Relaxed structures: C20H16Br2

Biaxial strain was applied to C20H16Br2 in the (001) plane. Positive strain is tensile. The atoms and the rest of the lattice relaxed, so that the only stress is the imposed one.

C20H16Br2 (P-1), relaxed in r2SCAN+rVV10 (our DFT code):
{"group": "P-1", "cell": {"a": 4.223, "b": 7.499, "c": 12.455, "alpha": 95.09, "beta": 98.62, "gamma": 95.96}, "sites": [["Br", "2i", 0.2635, 0.344, 0.1006], ["C", "2i", 0.1256, 0.5483, 0.1904], ["C", "2i", 0.1382, 0.0035, 0.7253], ["C", "2i", 0.1933, 0.1203, 0.648], ["C", "2i", 0.3177, 0.036, 0.8297], ["C", "2i", 0.3915, 0.6972, 0.2223], ["C", "2i", 0.4245, 0.2723, 0.6724], ["C", "2i", 0.4481, 0.8167, 0.1454], ["C", "2i", 0.4672, 0.3906, 0.5856], ["C", "2i", 0.4673, 0.5777, 0.6024], ["C", "2i", 0.4995, 0.3154, 0.4814], ["H", "2i", 0.0446, 0.4869, 0.2588], ["H", "2i", 0.047, 0.0993, 0.5676], ["H", "2i", 0.0485, 0.1105, 0.2948], ["H", "2i", 0.0754, 0.414, 0.8644], ["H", "2i", 0.2732, 0.946, 0.8906], ["H", "2i", 0.3014, 0.7916, 0.065], ["H", "2i", 0.437, 0.6405, 0.6816], ["H", "2i", 0.4947, 0.829, 0.5337]]}

C20H16Br2 (P-1), -1.5% biaxial strain in the (001) plane, relaxed in HSE06+D3 (VASP):
{"group": "P-1", "cell": {"a": 4.406, "b": 7.359, "c": 12.588, "alpha": 96.64, "beta": 98.76, "gamma": 96.38}, "sites": [["Br", "2i", 0.2455, 0.3366, 0.1005], ["C", "2i", 0.1315, 0.5431, 0.1942], ["C", "2i", 0.1358, 0.0071, 0.7215], ["C", "2i", 0.1913, 0.1236, 0.6459], ["C", "2i", 0.3168, 0.0386, 0.8238], ["C", "2i", 0.3932, 0.6945, 0.2265], ["C", "2i", 0.4239, 0.2746, 0.67], ["C", "2i", 0.4492, 0.8143, 0.1515], ["C", "2i", 0.4624, 0.5825, 0.6008], ["C", "2i", 0.4671, 0.3922, 0.5844], ["C", "2i", 0.4953, 0.6879, 0.518], ["H", "2i", 0.0453, 0.1029, 0.5671], ["H", "2i", 0.0513, 0.106, 0.2985], ["H", "2i", 0.0582, 0.4825, 0.2622], ["H", "2i", 0.0647, 0.4148, 0.8557], ["H", "2i", 0.2734, 0.9485, 0.8834], ["H", "2i", 0.3031, 0.79, 0.0724], ["H", "2i", 0.4285, 0.6494, 0.6787], ["H", "2i", 0.4867, 0.8352, 0.5331]]}

C20H16Br2 (P-1), -1.5% biaxial strain in the (001) plane, relaxed in rVV10 (our DFT code):
{"group": "P-1", "cell": {"a": 4.151, "b": 7.458, "c": 12.604, "alpha": 83.36, "beta": 80.63, "gamma": 83.58}, "sites": [["Br", "2i", 0.1691, 0.6642, 0.1009], ["C", "2i", 0.0233, 0.6859, 0.4836], ["C", "2i", 0.0667, 0.5433, 0.8118], ["C", "2i", 0.1183, 0.3895, 0.4142], ["C", "2i", 0.1397, 0.578, 0.3996], ["C", "2i", 0.1696, 0.304, 0.2211], ["C", "2i", 0.2483, 0.2701, 0.3273], ["C", "2i", 0.3062, 0.1839, 0.144], ["C", "2i", 0.4083, 0.0038, 0.7254], ["C", "2i", 0.4564, 0.1135, 0.3521], ["C", "2i", 0.4816, 0.9672, 0.8306], ["H", "2i", 0.0484, 0.8312, 0.4699], ["H", "2i", 0.2153, 0.578, 0.8689], ["H", "2i", 0.2185, 0.4794, 0.7448], ["H", "2i", 0.24, 0.1209, 0.7047], ["H", "2i", 0.2403, 0.2117, 0.0629], ["H", "2i", 0.2529, 0.6415, 0.3221], ["H", "2i", 0.3717, 0.0568, 0.8918], ["H", "2i", 0.478, 0.9109, 0.5668]]}

C20H16Br2 (P-1), -1.5% biaxial strain in the (001) plane, relaxed in r2SCAN+D3(BJ) (our DFT code):
{"group": "P-1", "cell": {"a": 4.184, "b": 7.395, "c": 12.61, "alpha": 94.39, "beta": 99.46, "gamma": 95.96}, "sites": [["Br", "2i", 0.2655, 0.3403, 0.1024], ["C", "2i", 0.1246, 0.5445, 0.1904], ["C", "2i", 0.1344, 0.0005, 0.7264], ["C", "2i", 0.192, 0.1167, 0.6488], ["C", "2i", 0.3124, 0.0359, 0.8306], ["C", "2i", 0.3921, 0.6958, 0.2225], ["C", "2i", 0.4243, 0.2714, 0.6725], ["C", "2i", 0.4511, 0.815, 0.1452], ["C", "2i", 0.4673, 0.3901, 0.5856], ["C", "2i", 0.4693, 0.5796, 0.6004], ["C", "2i", 0.4979, 0.3131, 0.4834], ["H", "2i", 0.0429, 0.481, 0.2574], ["H", "2i", 0.0461, 0.0936, 0.5687], ["H", "2i", 0.0541, 0.1148, 0.2931], ["H", "2i", 0.0792, 0.4167, 0.8645], ["H", "2i", 0.2648, 0.9469, 0.8918], ["H", "2i", 0.3052, 0.7877, 0.0651], ["H", "2i", 0.4395, 0.644, 0.6777], ["H", "2i", 0.4979, 0.8332, 0.5302]]}

C20H16Br2 (P-1), -1.5% biaxial strain in the (001) plane, relaxed in r2SCAN+rVV10 (our DFT code):
{"group": "P-1", "cell": {"a": 4.174, "b": 7.367, "c": 12.577, "alpha": 94.6, "beta": 99.14, "gamma": 95.9}, "sites": [["Br", "2i", 0.2666, 0.3409, 0.101], ["C", "2i", 0.1239, 0.5451, 0.1904], ["C", "2i", 0.1318, 0.9992, 0.727], ["C", "2i", 0.1898, 0.1158, 0.6492], ["C", "2i", 0.3108, 0.0345, 0.8311], ["C", "2i", 0.3921, 0.6968, 0.2224], ["C", "2i", 0.4234, 0.2706, 0.6727], ["C", "2i", 0.4514, 0.8162, 0.145], ["C", "2i", 0.4668, 0.3896, 0.5856], ["C", "2i", 0.47, 0.5801, 0.601], ["C", "2i", 0.4967, 0.3121, 0.4829], ["H", "2i", 0.0426, 0.4807, 0.2576], ["H", "2i", 0.0429, 0.0928, 0.5691], ["H", "2i", 0.058, 0.1162, 0.2924], ["H", "2i", 0.0806, 0.4158, 0.8641], ["H", "2i", 0.2626, 0.9454, 0.8926], ["H", "2i", 0.3046, 0.789, 0.0648], ["H", "2i", 0.4409, 0.645, 0.6789], ["H", "2i", 0.4999, 0.1649, 0.4688]]}

C20H16Br2 (P-1), -0.75% biaxial strain in the (001) plane, relaxed in HSE06+D3 (VASP):
{"group": "P-1", "cell": {"a": 4.439, "b": 7.416, "c": 12.53, "alpha": 96.96, "beta": 98.6, "gamma": 96.39}, "sites": [["Br", "2i", 0.2444, 0.3386, 0.1006], ["C", "2i", 0.1324, 0.5459, 0.1942], ["C", "2i", 0.1378, 0.0086, 0.7199], ["C", "2i", 0.1923, 0.1254, 0.6448], ["C", "2i", 0.3188, 0.0385, 0.8223], ["C", "2i", 0.3932, 0.6957, 0.2268], ["C", "2i", 0.4242, 0.2749, 0.6695], ["C", "2i", 0.4484, 0.8157, 0.1522], ["C", "2i", 0.4629, 0.5813, 0.6017], ["C", "2i", 0.4673, 0.3923, 0.5841], ["C", "2i", 0.4956, 0.6866, 0.5192], ["H", "2i", 0.0466, 0.1059, 0.5658], ["H", "2i", 0.0482, 0.1036, 0.3005], ["H", "2i", 0.0578, 0.487, 0.2625], ["H", "2i", 0.0609, 0.4123, 0.8564], ["H", "2i", 0.2766, 0.9479, 0.8815], ["H", "2i", 0.3025, 0.7927, 0.0731], ["H", "2i", 0.4298, 0.6473, 0.6804], ["H", "2i", 0.4874, 0.8329, 0.5351]]}

C20H16Br2 (P-1), -0.75% biaxial strain in the (001) plane, relaxed in rVV10 (our DFT code):
{"group": "P-1", "cell": {"a": 4.182, "b": 7.515, "c": 12.549, "alpha": 94.7, "beta": 99.46, "gamma": 96.42}, "sites": [["Br", "2i", 0.2694, 0.3366, 0.1012], ["C", "2i", 0.1231, 0.5448, 0.188], ["C", "2i", 0.1357, 0.9987, 0.725], ["C", "2i", 0.1921, 0.1158, 0.6476], ["C", "2i", 0.3147, 0.034, 0.8306], ["C", "2i", 0.391, 0.6961, 0.2208], ["C", "2i", 0.4241, 0.271, 0.6727], ["C", "2i", 0.4491, 0.816, 0.1437], ["C", "2i", 0.4596, 0.577, 0.6011], ["C", "2i", 0.467, 0.3899, 0.5858], ["C", "2i", 0.4925, 0.6845, 0.517], ["H", "2i", 0.038, 0.4827, 0.2555], ["H", "2i", 0.0455, 0.0923, 0.5663], ["H", "2i", 0.0521, 0.1174, 0.2958], ["H", "2i", 0.0804, 0.4211, 0.8697], ["H", "2i", 0.2676, 0.9443, 0.8917], ["H", "2i", 0.302, 0.7892, 0.0625], ["H", "2i", 0.4233, 0.6396, 0.679], ["H", "2i", 0.4807, 0.8287, 0.5312]]}

C20H16Br2 (P-1), -0.75% biaxial strain in the (001) plane, relaxed in r2SCAN+D3(BJ) (our DFT code):
{"group": "P-1", "cell": {"a": 4.216, "b": 7.451, "c": 12.552, "alpha": 94.68, "beta": 99.2, "gamma": 95.96}, "sites": [["Br", "2i", 0.2642, 0.3414, 0.1022], ["C", "2i", 0.1261, 0.546, 0.1905], ["C", "2i", 0.1364, 0.0031, 0.7259], ["C", "2i", 0.1925, 0.1193, 0.6485], ["C", "2i", 0.3149, 0.0371, 0.8302], ["C", "2i", 0.3924, 0.6959, 0.2225], ["C", "2i", 0.424, 0.2724, 0.6724], ["C", "2i", 0.4501, 0.8149, 0.1454], ["C", "2i", 0.4669, 0.3906, 0.5855], ["C", "2i", 0.4694, 0.5788, 0.6012], ["C", "2i", 0.4975, 0.3143, 0.4826], ["H", "2i", 0.0447, 0.484, 0.2581], ["H", "2i", 0.0468, 0.0971, 0.5683], ["H", "2i", 0.0508, 0.1113, 0.2938], ["H", "2i", 0.0756, 0.4156, 0.8644], ["H", "2i", 0.2688, 0.9479, 0.8912], ["H", "2i", 0.3042, 0.7887, 0.0652], ["H", "2i", 0.4402, 0.6426, 0.6792], ["H", "2i", 0.4987, 0.8309, 0.5316]]}

C20H16Br2 (P-1), -0.75% biaxial strain in the (001) plane, relaxed in r2SCAN+rVV10 (our DFT code):
{"group": "P-1", "cell": {"a": 4.206, "b": 7.423, "c": 12.519, "alpha": 94.91, "beta": 98.87, "gamma": 95.9}, "sites": [["Br", "2i", 0.2646, 0.342, 0.1008], ["C", "2i", 0.1249, 0.5467, 0.1906], ["C", "2i", 0.1345, 0.0016, 0.7263], ["C", "2i", 0.1911, 0.1182, 0.6487], ["C", "2i", 0.3139, 0.0355, 0.8305], ["C", "2i", 0.3918, 0.697, 0.2225], ["C", "2i", 0.4238, 0.2715, 0.6725], ["C", "2i", 0.4498, 0.8163, 0.1453], ["C", "2i", 0.4669, 0.3901, 0.5856], ["C", "2i", 0.4704, 0.5793, 0.6018], ["C", "2i", 0.4965, 0.3134, 0.482], ["H", "2i", 0.0438, 0.4839, 0.2583], ["H", "2i", 0.0442, 0.0963, 0.5685], ["H", "2i", 0.0541, 0.1128, 0.2933], ["H", "2i", 0.0776, 0.4146, 0.8639], ["H", "2i", 0.2674, 0.9461, 0.8917], ["H", "2i", 0.303, 0.7901, 0.0651], ["H", "2i", 0.4419, 0.6435, 0.6805], ["H", "2i", 0.4995, 0.1673, 0.4673]]}

C20H16Br2 (P-1), +0.75% biaxial strain in the (001) plane, relaxed in HSE06+D3 (VASP):
{"group": "P-1", "cell": {"a": 4.507, "b": 7.529, "c": 12.395, "alpha": 97.32, "beta": 98.16, "gamma": 96.41}, "sites": [["Br", "2i", 0.241, 0.3426, 0.1006], ["C", "2i", 0.1345, 0.5505, 0.1945], ["C", "2i", 0.1438, 0.012, 0.7194], ["C", "2i", 0.1958, 0.1285, 0.6443], ["C", "2i", 0.3244, 0.0396, 0.822], ["C", "2i", 0.3928, 0.6974, 0.2267], ["C", "2i", 0.425, 0.2753, 0.6694], ["C", "2i", 0.4458, 0.8168, 0.1522], ["C", "2i", 0.4619, 0.5787, 0.6034], ["C", "2i", 0.467, 0.3925, 0.584], ["C", "2i", 0.4949, 0.6839, 0.5209], ["H", "2i", 0.0395, 0.0986, 0.3013], ["H", "2i", 0.051, 0.1105, 0.5651], ["H", "2i", 0.0546, 0.4083, 0.8565], ["H", "2i", 0.06, 0.4946, 0.2641], ["H", "2i", 0.2846, 0.9489, 0.8811], ["H", "2i", 0.3004, 0.7956, 0.0729], ["H", "2i", 0.4287, 0.6425, 0.6834], ["H", "2i", 0.4862, 0.828, 0.5382]]}

C20H16Br2 (P-1), +0.75% biaxial strain in the (001) plane, relaxed in rVV10 (our DFT code):
{"group": "P-1", "cell": {"a": 4.245, "b": 7.628, "c": 12.419, "alpha": 95.24, "beta": 98.96, "gamma": 96.42}, "sites": [["Br", "2i", 0.2669, 0.3391, 0.1008], ["C", "2i", 0.1262, 0.548, 0.1881], ["C", "2i", 0.1401, 0.0033, 0.7239], ["C", "2i", 0.1936, 0.1202, 0.6467], ["C", "2i", 0.32, 0.0359, 0.8297], ["C", "2i", 0.3915, 0.6967, 0.2207], ["C", "2i", 0.4236, 0.2724, 0.6724], ["C", "2i", 0.4468, 0.8163, 0.1438], ["C", "2i", 0.4573, 0.5749, 0.6026], ["C", "2i", 0.4661, 0.3906, 0.5856], ["C", "2i", 0.4911, 0.6818, 0.5187], ["H", "2i", 0.0416, 0.4889, 0.2568], ["H", "2i", 0.0453, 0.1111, 0.2974], ["H", "2i", 0.0473, 0.0984, 0.5652], ["H", "2i", 0.0731, 0.4187, 0.8699], ["H", "2i", 0.2762, 0.9458, 0.8905], ["H", "2i", 0.2996, 0.7915, 0.0624], ["H", "2i", 0.42, 0.6358, 0.6817], ["H", "2i", 0.4781, 0.8238, 0.534]]}

C20H16Br2 (P-1), +0.75% biaxial strain in the (001) plane, relaxed in r2SCAN+D3(BJ) (our DFT code):
{"group": "P-1", "cell": {"a": 4.28, "b": 7.564, "c": 12.436, "alpha": 95.26, "beta": 98.63, "gamma": 95.96}, "sites": [["Br", "2i", 0.2601, 0.3442, 0.1015], ["C", "2i", 0.1284, 0.5491, 0.191], ["C", "2i", 0.1416, 0.0078, 0.7248], ["C", "2i", 0.1952, 0.1238, 0.6476], ["C", "2i", 0.3205, 0.0393, 0.8291], ["C", "2i", 0.3922, 0.6963, 0.2226], ["C", "2i", 0.4246, 0.274, 0.6721], ["C", "2i", 0.4475, 0.8149, 0.1459], ["C", "2i", 0.4668, 0.3914, 0.5854], ["C", "2i", 0.4684, 0.5769, 0.6027], ["C", "2i", 0.4984, 0.317, 0.4809], ["H", "2i", 0.043, 0.1047, 0.2953], ["H", "2i", 0.0479, 0.4899, 0.2596], ["H", "2i", 0.0499, 0.1033, 0.5674], ["H", "2i", 0.0695, 0.4131, 0.8638], ["H", "2i", 0.2776, 0.9499, 0.8898], ["H", "2i", 0.3017, 0.7905, 0.0656], ["H", "2i", 0.4392, 0.6391, 0.6821], ["H", "2i", 0.4971, 0.8261, 0.5346]]}

C20H16Br2 (P-1), +0.75% biaxial strain in the (001) plane, relaxed in r2SCAN+rVV10 (our DFT code):
{"group": "P-1", "cell": {"a": 4.27, "b": 7.535, "c": 12.396, "alpha": 95.44, "beta": 98.3, "gamma": 95.91}, "sites": [["Br", "2i", 0.2605, 0.3451, 0.1001], ["C", "2i", 0.1273, 0.5502, 0.191], ["C", "2i", 0.1399, 0.006, 0.7253], ["C", "2i", 0.1937, 0.1225, 0.6479], ["C", "2i", 0.3195, 0.0373, 0.8296], ["C", "2i", 0.3917, 0.6977, 0.2225], ["C", "2i", 0.4243, 0.2728, 0.6722], ["C", "2i", 0.4473, 0.8167, 0.1456], ["C", "2i", 0.4667, 0.3909, 0.5854], ["C", "2i", 0.4691, 0.5772, 0.6034], ["C", "2i", 0.4976, 0.3161, 0.4804], ["H", "2i", 0.0459, 0.1067, 0.2947], ["H", "2i", 0.047, 0.4902, 0.2599], ["H", "2i", 0.0475, 0.1023, 0.5677], ["H", "2i", 0.0713, 0.4116, 0.8635], ["H", "2i", 0.2762, 0.9475, 0.8906], ["H", "2i", 0.3007, 0.7925, 0.0653], ["H", "2i", 0.4404, 0.6398, 0.6834], ["H", "2i", 0.4984, 0.8279, 0.5356]]}

C20H16Br2 (P-1), +1.5% biaxial strain in the (001) plane, relaxed in HSE06+D3 (VASP):
{"group": "P-1", "cell": {"a": 4.541, "b": 7.585, "c": 12.323, "alpha": 97.46, "beta": 97.81, "gamma": 96.42}, "sites": [["Br", "2i", 0.2371, 0.3448, 0.1005], ["C", "2i", 0.1352, 0.5525, 0.1954], ["C", "2i", 0.147, 0.0142, 0.7203], ["C", "2i", 0.1976, 0.13, 0.6448], ["C", "2i", 0.3274, 0.0413, 0.8229], ["C", "2i", 0.3924, 0.6978, 0.2267], ["C", "2i", 0.4254, 0.2755, 0.6695], ["C", "2i", 0.4442, 0.8164, 0.1517], ["C", "2i", 0.4616, 0.5772, 0.6043], ["C", "2i", 0.4666, 0.3924, 0.5839], ["C", "2i", 0.4951, 0.6826, 0.5219], ["H", "2i", 0.0347, 0.0957, 0.2999], ["H", "2i", 0.0528, 0.4063, 0.8549], ["H", "2i", 0.053, 0.1124, 0.5656], ["H", "2i", 0.0626, 0.4979, 0.266], ["H", "2i", 0.2887, 0.951, 0.8823], ["H", "2i", 0.2991, 0.7955, 0.0724], ["H", "2i", 0.4285, 0.6398, 0.6851], ["H", "2i", 0.4866, 0.8256, 0.5399]]}

C20H16Br2 (P-1), +1.5% biaxial strain in the (001) plane, relaxed in rVV10 (our DFT code):
{"group": "P-1", "cell": {"a": 4.277, "b": 7.685, "c": 12.353, "alpha": 95.61, "beta": 98.64, "gamma": 96.42}, "sites": [["Br", "2i", 0.2651, 0.3404, 0.1002], ["C", "2i", 0.1274, 0.5494, 0.1884], ["C", "2i", 0.1427, 0.0055, 0.7231], ["C", "2i", 0.1948, 0.1223, 0.6461], ["C", "2i", 0.323, 0.037, 0.829], ["C", "2i", 0.3914, 0.6969, 0.2209], ["C", "2i", 0.4238, 0.2731, 0.6722], ["C", "2i", 0.4453, 0.8163, 0.1442], ["C", "2i", 0.4562, 0.5739, 0.6034], ["C", "2i", 0.4659, 0.391, 0.5854], ["C", "2i", 0.4902, 0.6804, 0.5197], ["H", "2i", 0.0415, 0.1079, 0.2983], ["H", "2i", 0.0434, 0.4916, 0.2576], ["H", "2i", 0.0486, 0.1013, 0.5645], ["H", "2i", 0.07, 0.4177, 0.8696], ["H", "2i", 0.281, 0.9468, 0.8896], ["H", "2i", 0.298, 0.7923, 0.0628], ["H", "2i", 0.4183, 0.634, 0.6833], ["H", "2i", 0.4765, 0.8214, 0.5357]]}

C20H16Br2 (P-1), +1.5% biaxial strain in the (001) plane, relaxed in r2SCAN+D3(BJ) (our DFT code):
{"group": "P-1", "cell": {"a": 4.312, "b": 7.62, "c": 12.379, "alpha": 95.61, "beta": 98.31, "gamma": 95.96}, "sites": [["Br", "2i", 0.2576, 0.3457, 0.1009], ["C", "2i", 0.1294, 0.5506, 0.1914], ["C", "2i", 0.1444, 0.0102, 0.724], ["C", "2i", 0.1967, 0.126, 0.6471], ["C", "2i", 0.3235, 0.0405, 0.8284], ["C", "2i", 0.3919, 0.6964, 0.2229], ["C", "2i", 0.425, 0.2748, 0.6718], ["C", "2i", 0.446, 0.8147, 0.1463], ["C", "2i", 0.4668, 0.3918, 0.5852], ["C", "2i", 0.4676, 0.576, 0.6036], ["C", "2i", 0.4992, 0.3183, 0.48], ["H", "2i", 0.0389, 0.1016, 0.2962], ["H", "2i", 0.0497, 0.4925, 0.2605], ["H", "2i", 0.0518, 0.1061, 0.5668], ["H", "2i", 0.0667, 0.4118, 0.8631], ["H", "2i", 0.282, 0.951, 0.8889], ["H", "2i", 0.3003, 0.7913, 0.0661], ["H", "2i", 0.438, 0.6374, 0.6835], ["H", "2i", 0.4956, 0.8238, 0.5362]]}

C20H16Br2 (P-1), +1.5% biaxial strain in the (001) plane, relaxed in r2SCAN+rVV10 (our DFT code):
{"group": "P-1", "cell": {"a": 4.302, "b": 7.591, "c": 12.335, "alpha": 95.96, "beta": 97.8, "gamma": 95.92}, "sites": [["Br", "2i", 0.2578, 0.3458, 0.0993], ["C", "2i", 0.1273, 0.551, 0.1916], ["C", "2i", 0.1454, 0.0081, 0.7243], ["C", "2i", 0.1979, 0.1244, 0.6472], ["C", "2i", 0.3247, 0.0387, 0.8286], ["C", "2i", 0.39, 0.6974, 0.2229], ["C", "2i", 0.4266, 0.2737, 0.6718], ["C", "2i", 0.4442, 0.8161, 0.1463], ["C", "2i", 0.4679, 0.3913, 0.5853], ["C", "2i", 0.4689, 0.5764, 0.6045], ["C", "2i", 0.4991, 0.3174, 0.4791], ["H", "2i", 0.0386, 0.104, 0.2959], ["H", "2i", 0.0479, 0.4922, 0.2611], ["H", "2i", 0.0524, 0.1047, 0.567], ["H", "2i", 0.0693, 0.4114, 0.8625], ["H", "2i", 0.2829, 0.9489, 0.8893], ["H", "2i", 0.298, 0.7925, 0.0661], ["H", "2i", 0.4404, 0.6382, 0.6853], ["H", "2i", 0.4956, 0.8255, 0.5378]]}

C20H16Br2 (P-1), +1.5% biaxial strain in the (001) plane, other dimensions held, relaxed in HSE06+D3 (VASP):
{"group": "P-1", "cell": {"a": 4.541, "b": 7.584, "c": 12.479, "alpha": 97.15, "beta": 98.71, "gamma": 96.4}, "sites": [["Br", "2i", 0.2385, 0.3397, 0.1027], ["C", "2i", 0.1337, 0.547, 0.1948], ["C", "2i", 0.1496, 0.0176, 0.7196], ["C", "2i", 0.2007, 0.1323, 0.6444], ["C", "2i", 0.3287, 0.0467, 0.8223], ["C", "2i", 0.3908, 0.6929, 0.2268], ["C", "2i", 0.4279, 0.2785, 0.6693], ["C", "2i", 0.4433, 0.8103, 0.1521], ["C", "2i", 0.4637, 0.5788, 0.6024], ["C", "2i", 0.4686, 0.3939, 0.5839], ["C", "2i", 0.4951, 0.6826, 0.5201], ["H", "2i", 0.0318, 0.0928, 0.3009], ["H", "2i", 0.0547, 0.4124, 0.8566], ["H", "2i", 0.0569, 0.113, 0.5651], ["H", "2i", 0.06, 0.4924, 0.2641], ["H", "2i", 0.2893, 0.9578, 0.8816], ["H", "2i", 0.2992, 0.7879, 0.0727], ["H", "2i", 0.4318, 0.6426, 0.6817], ["H", "2i", 0.4866, 0.8256, 0.5366]]}

C20H16Br2 (P-1), +1.5% biaxial strain in the (001) plane, other dimensions held, relaxed in rVV10 (our DFT code):
{"group": "P-1", "cell": {"a": 4.277, "b": 7.685, "c": 12.496, "alpha": 95.04, "beta": 99.35, "gamma": 96.42}, "sites": [["Br", "2i", 0.2643, 0.3401, 0.1024], ["C", "2i", 0.1255, 0.5479, 0.1885], ["C", "2i", 0.1459, 0.0063, 0.7228], ["C", "2i", 0.1986, 0.1227, 0.646], ["C", "2i", 0.3247, 0.0386, 0.8284], ["C", "2i", 0.3895, 0.6954, 0.2214], ["C", "2i", 0.4269, 0.274, 0.6719], ["C", "2i", 0.4444, 0.8144, 0.145], ["C", "2i", 0.46, 0.5743, 0.602], ["C", "2i", 0.4681, 0.3914, 0.5854], ["C", "2i", 0.4917, 0.6804, 0.5183], ["H", "2i", 0.0376, 0.1074, 0.2987], ["H", "2i", 0.0409, 0.4893, 0.2567], ["H", "2i", 0.0534, 0.101, 0.5647], ["H", "2i", 0.0723, 0.4188, 0.8696], ["H", "2i", 0.282, 0.9488, 0.8887], ["H", "2i", 0.2985, 0.7897, 0.0637], ["H", "2i", 0.4246, 0.6348, 0.6807], ["H", "2i", 0.4793, 0.8214, 0.5334]]}

C20H16Br2 (P-1), +1.5% biaxial strain in the (001) plane, other dimensions held, relaxed in r2SCAN+D3(BJ) (our DFT code):
{"group": "P-1", "cell": {"a": 4.312, "b": 7.62, "c": 12.508, "alpha": 95.09, "beta": 99.06, "gamma": 95.96}, "sites": [["Br", "2i", 0.2582, 0.3447, 0.1032], ["C", "2i", 0.1283, 0.5486, 0.1915], ["C", "2i", 0.1469, 0.0111, 0.7235], ["C", "2i", 0.2, 0.1263, 0.6468], ["C", "2i", 0.3244, 0.0426, 0.8278], ["C", "2i", 0.3907, 0.6947, 0.2233], ["C", "2i", 0.4275, 0.2756, 0.6715], ["C", "2i", 0.4457, 0.8124, 0.1469], ["C", "2i", 0.4686, 0.5761, 0.602], ["C", "2i", 0.4686, 0.3922, 0.5851], ["C", "2i", 0.5, 0.6815, 0.5186], ["H", "2i", 0.0359, 0.101, 0.2968], ["H", "2i", 0.0483, 0.4899, 0.2596], ["H", "2i", 0.0562, 0.1055, 0.5665], ["H", "2i", 0.0684, 0.4138, 0.8635], ["H", "2i", 0.2821, 0.9536, 0.8882], ["H", "2i", 0.3014, 0.788, 0.0667], ["H", "2i", 0.4394, 0.6377, 0.6807], ["H", "2i", 0.4942, 0.8234, 0.5337]]}

C20H16Br2 (P-1), +1.5% biaxial strain in the (001) plane, other dimensions held, relaxed in r2SCAN+rVV10 (our DFT code):
{"group": "P-1", "cell": {"a": 4.302, "b": 7.591, "c": 12.458, "alpha": 95.12, "beta": 98.67, "gamma": 95.91}, "sites": [["Br", "2i", 0.2593, 0.3469, 0.1018], ["C", "2i", 0.1279, 0.5509, 0.1913], ["C", "2i", 0.1443, 0.0087, 0.7244], ["C", "2i", 0.1976, 0.1248, 0.6475], ["C", "2i", 0.3228, 0.0393, 0.8286], ["C", "2i", 0.3909, 0.697, 0.223], ["C", "2i", 0.4265, 0.2741, 0.6719], ["C", "2i", 0.4461, 0.8156, 0.1464], ["C", "2i", 0.4681, 0.3914, 0.5853], ["C", "2i", 0.4703, 0.5764, 0.6028], ["C", "2i", 0.4979, 0.3176, 0.4809], ["H", "2i", 0.0399, 0.1033, 0.2957], ["H", "2i", 0.0476, 0.4913, 0.2598], ["H", "2i", 0.0527, 0.1049, 0.5673], ["H", "2i", 0.0691, 0.4109, 0.8635], ["H", "2i", 0.2803, 0.9497, 0.8892], ["H", "2i", 0.3008, 0.7918, 0.0661], ["H", "2i", 0.4424, 0.6381, 0.6822], ["H", "2i", 0.498, 0.8252, 0.5347]]}
